Trigonal TaNb2P3 from first principles

This crystal was modelled from TaNb2N3 (P-3m1; itself made from NbN by substitution) by replacing N by P.

How was it computed?
VASP relaxed the cell in PBE, with PBE PAW potentials (P, Nb_sv, Ta_pv), a 520 eV cutoff, Gaussian smearing of 0.1 eV. A copy was also relaxed with the machine-learned potential SevenNet-0.

Computing times, on virtual CPUs of a shared server
Method | k-points | One run
PBE (VASP) | 12×12×4 | 2 min on 1 CPU
LAK (VASP) | 12×12×4 | 11 min on 1 CPU
SevenNet-0 | n/a | under 1 s on 1 CPU
One run is the wall time to compute the 6-atom cell from scratch, at fixed geometry with those k-points, plus any analysis of its bands, orbitals and charges, which differs between methods.

A machine-learned potential finds that this structure, once disturbed, distorts and gains at least 128 meV per atom. The density of states is a broadened average over interpolated bands, and can be 20% or more from the value at the Fermi level itself. The formation energy's elemental references include orthorhombic P.

Where are the atoms?
The crystal is trigonal (P-3m1). Its primitive cell in JSON:
{"lattice_angstrom": [[3.5883, 0.0, 0.0], [-1.7941, 3.1076, 0.0], [0.0, 0.0, 8.7517]], "species": ["P", "P", "P", "Nb", "Nb", "Ta"], "fractional": [[0.6667, 0.3333, 0.665], [0.3333, 0.6667, 0.335], [0.0, 0.0, 0.0], [0.6667, 0.3333, 0.1673], [0.3333, 0.6667, 0.8327], [0.0, 0.0, 0.5]]}

What does the calculation predict?
Property | Method and value
Formation energy (eV/atom) | PBE gives −0.569, SevenNet-0 gives −0.859
Volume per atom (Å³) | PBE gives 16.26, SevenNet-0 gives 16.28
Bulk modulus (GPa) | SevenNet-0 gives 155
Density of states at E_F (states/eV per atom) | PBE gives 0.73

It has no band gap in PBE, and the states at the Fermi level are mainly Nb d and Ta d.

What is known of its stability?
At 0 K, SevenNet-0 finds it unstable, with imaginary vibration in a supercell of 24 atoms (down to 105i cm⁻¹).